Relaxed structures: TiRhPdGa

In TiRhPdGa, one Ga atom in 8 was replaced by In, Sn or Pb. All runs used one cell of 32 atoms, in which the atoms and the lattice relaxed.

TiRhPdGa (I-4m2), relaxed in HSE12s:
{"group": "I-4m2", "cell": {"a": 3.988, "c": 7.15}, "sites": [["Ga", "2b", 0, 0, 0.5], ["Pd", "2d", 0, 0.5, 0.75], ["Rh", "2c", 0, 0.5, 0.25], ["Ti", "2a", 0, 0, 0]]}

TiRhPdGa (I-4m2), relaxed in HSE06:
{"group": "I-4m2", "cell": {"a": 3.989, "c": 7.186}, "sites": [["Ga", "2b", 0, 0, 0.5], ["Pd", "2d", 0, 0.5, 0.75], ["Rh", "2c", 0, 0.5, 0.25], ["Ti", "2a", 0, 0, 0]]}

In substituting for Ga in TiRhPdGa (I-4m2), 1 in 8, relaxed in r2SCAN:
{"group": "I-4m2", "cell": {"a": 8.004, "c": 14.543}, "sites": [["Ga", "2b", 0, 0, 0.5], ["Ga", "4f", 0, 0.5, 0.5006], ["Ga", "8h", 0.2497, 0.2503, 0.25], ["In", "2a", 0, 0, 0], ["Pd", "8i", 0, 0.2485, 0.6259], ["Pd", "8i", 0, 0.2541, 0.127], ["Rh", "8i", 0, 0.2489, 0.375], ["Rh", "8i", 0, 0.2546, 0.8716], ["Ti", "2c", 0, 0.5, 0.25], ["Ti", "2d", 0, 0.5, 0.75], ["Ti", "4e", 0, 0, 0.2488], ["Ti", "8g", 0.2454, 0.2454, 0.5]]}

In substituting for Ga in TiRhPdGa (I-4m2), 1 in 8, relaxed in PBEsol:
{"group": "I-4m2", "cell": {"a": 7.941, "c": 14.534}, "sites": [["Ga", "2b", 0, 0, 0.5], ["Ga", "4f", 0, 0.5, 0.5006], ["Ga", "8h", 0.2496, 0.2504, 0.25], ["In", "2a", 0, 0, 0], ["Pd", "8i", 0, 0.2485, 0.6259], ["Pd", "8i", 0, 0.254, 0.127], ["Rh", "8i", 0, 0.2488, 0.3749], ["Rh", "8i", 0, 0.2546, 0.8715], ["Ti", "2c", 0, 0.5, 0.25], ["Ti", "2d", 0, 0.5, 0.75], ["Ti", "4e", 0, 0, 0.2488], ["Ti", "8g", 0.2455, 0.2455, 0.5]]}

In substituting for Ga in TiRhPdGa (I-4m2), 1 in 8, relaxed in HSE12s:
{"group": "I-4m2", "cell": {"a": 8.014, "c": 14.344}, "sites": [["Ga", "2b", 0, 0, 0.5], ["Ga", "4f", 0, 0.5, 0.5005], ["Ga", "8h", 0.2499, 0.2501, 0.25], ["In", "2a", 0, 0, 0], ["Pd", "8i", 0, 0.2486, 0.6256], ["Pd", "8i", 0, 0.2539, 0.1271], ["Rh", "8i", 0, 0.249, 0.3752], ["Rh", "8i", 0, 0.2544, 0.8717], ["Ti", "2c", 0, 0.5, 0.25], ["Ti", "2d", 0, 0.5, 0.75], ["Ti", "4e", 0, 0, 0.2492], ["Ti", "8g", 0.246, 0.246, 0.5]]}

In substituting for Ga in TiRhPdGa (I-4m2), 1 in 8, relaxed in HSE06:
{"group": "I-4m2", "cell": {"a": 8.015, "c": 14.419}, "sites": [["Ga", "2b", 0, 0, 0.5], ["Ga", "4f", 0, 0.5, 0.5005], ["Ga", "8h", 0.2499, 0.2501, 0.25], ["In", "2a", 0, 0, 0], ["Pd", "8i", 0, 0.2486, 0.6256], ["Pd", "8i", 0, 0.2539, 0.1272], ["Rh", "8i", 0, 0.249, 0.3752], ["Rh", "8i", 0, 0.2544, 0.8717], ["Ti", "2c", 0, 0.5, 0.25], ["Ti", "2d", 0, 0.5, 0.75], ["Ti", "4e", 0, 0, 0.2492], ["Ti", "8g", 0.246, 0.246, 0.5]]}

Sn substituting for Ga in TiRhPdGa (I-4m2), 1 in 8, relaxed in r2SCAN:
{"group": "I-4m2", "cell": {"a": 8.004, "c": 14.56}, "sites": [["Ga", "2b", 0, 0, 0.5], ["Ga", "4f", 0, 0.5, 0.5005], ["Ga", "8h", 0.25, 0.25, 0.75], ["Pd", "8i", 0, 0.249, 0.6257], ["Pd", "8i", 0, 0.2546, 0.128], ["Rh", "8i", 0, 0.249, 0.3752], ["Rh", "8i", 0, 0.2542, 0.8714], ["Sn", "2a", 0, 0, 0], ["Ti", "2c", 0, 0.5, 0.25], ["Ti", "2d", 0, 0.5, 0.75], ["Ti", "4e", 0, 0, 0.2497], ["Ti", "8g", 0.2452, 0.2452, 0.5]]}

Sn substituting for Ga in TiRhPdGa (I-4m2), 1 in 8, relaxed in PBEsol:
{"group": "I-4m2", "cell": {"a": 7.936, "c": 14.568}, "sites": [["Ga", "2b", 0, 0, 0.5], ["Ga", "4f", 0, 0.5, 0.5006], ["Ga", "8h", 0.2499, 0.2501, 0.25], ["Pd", "8i", 0, 0.2491, 0.6258], ["Pd", "8i", 0, 0.2545, 0.1279], ["Rh", "8i", 0, 0.2489, 0.3748], ["Rh", "8i", 0, 0.254, 0.8711], ["Sn", "2a", 0, 0, 0], ["Ti", "2c", 0, 0.5, 0.25], ["Ti", "2d", 0, 0.5, 0.75], ["Ti", "4e", 0, 0, 0.2497], ["Ti", "8g", 0.2453, 0.2453, 0.5]]}

Sn substituting for Ga in TiRhPdGa (I-4m2), 1 in 8, relaxed in HSE12s:
{"group": "I-4m2", "cell": {"a": 8.028, "c": 14.311}, "sites": [["Ga", "2b", 0, 0, 0.5], ["Ga", "4f", 0, 0.5, 0.5005], ["Ga", "8h", 0.2499, 0.2501, 0.75], ["Pd", "8i", 0, 0.2491, 0.6256], ["Pd", "8i", 0, 0.2542, 0.1278], ["Rh", "8i", 0, 0.2495, 0.3759], ["Rh", "8i", 0, 0.2539, 0.8725], ["Sn", "2a", 0, 0, 0], ["Ti", "2c", 0, 0.5, 0.25], ["Ti", "2d", 0, 0.5, 0.75], ["Ti", "4e", 0, 0, 0.2499], ["Ti", "8g", 0.2454, 0.2454, 0.5]]}

Sn substituting for Ga in TiRhPdGa (I-4m2), 1 in 8, relaxed in HSE06:
{"group": "I-4m2", "cell": {"a": 8.029, "c": 14.387}, "sites": [["Ga", "2b", 0, 0, 0.5], ["Ga", "4f", 0, 0.5, 0.5005], ["Ga", "8h", 0.2499, 0.2501, 0.75], ["Pd", "8i", 0, 0.2491, 0.6256], ["Pd", "8i", 0, 0.2543, 0.1279], ["Rh", "8i", 0, 0.2495, 0.3759], ["Rh", "8i", 0, 0.2539, 0.8725], ["Sn", "2a", 0, 0, 0], ["Ti", "2c", 0, 0.5, 0.25], ["Ti", "2d", 0, 0.5, 0.75], ["Ti", "4e", 0, 0, 0.2499], ["Ti", "8g", 0.2454, 0.2454, 0.5]]}

Pb substituting for Ga in TiRhPdGa (I-4m2), 1 in 8, relaxed in r2SCAN:
{"group": "I-4m2", "cell": {"a": 8.011, "c": 14.628}, "sites": [["Ga", "2b", 0, 0, 0.5], ["Ga", "4f", 0, 0.5, 0.501], ["Ga", "8h", 0.2499, 0.2501, 0.25], ["Pb", "2a", 0, 0, 0], ["Pd", "8i", 0, 0.2482, 0.6254], ["Pd", "8i", 0, 0.2568, 0.1298], ["Rh", "8i", 0, 0.2485, 0.3758], ["Rh", "8i", 0, 0.2568, 0.8687], ["Ti", "2c", 0, 0.5, 0.25], ["Ti", "2d", 0, 0.5, 0.75], ["Ti", "4e", 0, 0, 0.2502], ["Ti", "8g", 0.2445, 0.2445, 0.5]]}

Pb substituting for Ga in TiRhPdGa (I-4m2), 1 in 8, relaxed in PBEsol:
{"group": "I-4m2", "cell": {"a": 7.944, "c": 14.624}, "sites": [["Ga", "2b", 0, 0, 0.5], ["Ga", "4f", 0, 0.5, 0.5009], ["Ga", "8h", 0.2498, 0.2502, 0.25], ["Pb", "2a", 0, 0, 0], ["Pd", "8i", 0, 0.2483, 0.6256], ["Pd", "8i", 0, 0.2566, 0.1296], ["Rh", "8i", 0, 0.2484, 0.3752], ["Rh", "8i", 0, 0.2564, 0.8686], ["Ti", "2c", 0, 0.5, 0.25], ["Ti", "2d", 0, 0.5, 0.75], ["Ti", "4e", 0, 0, 0.2501], ["Ti", "8g", 0.2446, 0.2446, 0.5]]}

Pb substituting for Ga in TiRhPdGa (I-4m2), 1 in 8, relaxed in r2SCAN+SOC:
{"group": "I-4m2", "cell": {"a": 8.008, "c": 14.629}, "sites": [["Ga", "2b", 0, 0, 0.5], ["Ga", "4f", 0, 0.5, 0.5009], ["Ga", "8h", 0.25, 0.25, 0.25], ["Pb", "2a", 0, 0, 0], ["Pd", "8i", 0, 0.2482, 0.6252], ["Pd", "8i", 0, 0.2567, 0.13], ["Rh", "8i", 0, 0.2485, 0.3758], ["Rh", "8i", 0, 0.2566, 0.8685], ["Ti", "2c", 0, 0.5, 0.25], ["Ti", "2d", 0, 0.5, 0.75], ["Ti", "4e", 0, 0, 0.2505], ["Ti", "8g", 0.245, 0.245, 0.5]]}

Pb substituting for Ga in TiRhPdGa (I-4m2), 1 in 8, relaxed in HSE12s:
{"group": "I-4m2", "cell": {"a": 8.038, "c": 14.358}, "sites": [["Ga", "2b", 0, 0, 0.5], ["Ga", "4f", 0, 0.5, 0.5008], ["Ga", "8h", 0.2498, 0.2502, 0.75], ["Pb", "2a", 0, 0, 0], ["Pd", "8i", 0, 0.2484, 0.6253], ["Pd", "8i", 0, 0.2564, 0.1295], ["Rh", "8i", 0, 0.249, 0.3765], ["Rh", "8i", 0, 0.2565, 0.8699], ["Ti", "2c", 0, 0.5, 0.25], ["Ti", "2d", 0, 0.5, 0.75], ["Ti", "4e", 0, 0, 0.2505], ["Ti", "8g", 0.2448, 0.2448, 0.5]]}

Pb substituting for Ga in TiRhPdGa (I-4m2), 1 in 8, relaxed in HSE06:
{"group": "I-4m2", "cell": {"a": 8.039, "c": 14.436}, "sites": [["Ga", "2b", 0, 0, 0.5], ["Ga", "4f", 0, 0.5, 0.5009], ["Ga", "8h", 0.2498, 0.2502, 0.75], ["Pb", "2a", 0, 0, 0], ["Pd", "8i", 0, 0.2483, 0.6252], ["Pd", "8i", 0, 0.2563, 0.1296], ["Rh", "8i", 0, 0.2492, 0.3766], ["Rh", "8i", 0, 0.2565, 0.8701], ["Ti", "2c", 0, 0.5, 0.25], ["Ti", "2d", 0, 0.5, 0.75], ["Ti", "4e", 0, 0, 0.2505], ["Ti", "8g", 0.2448, 0.2448, 0.5]]}
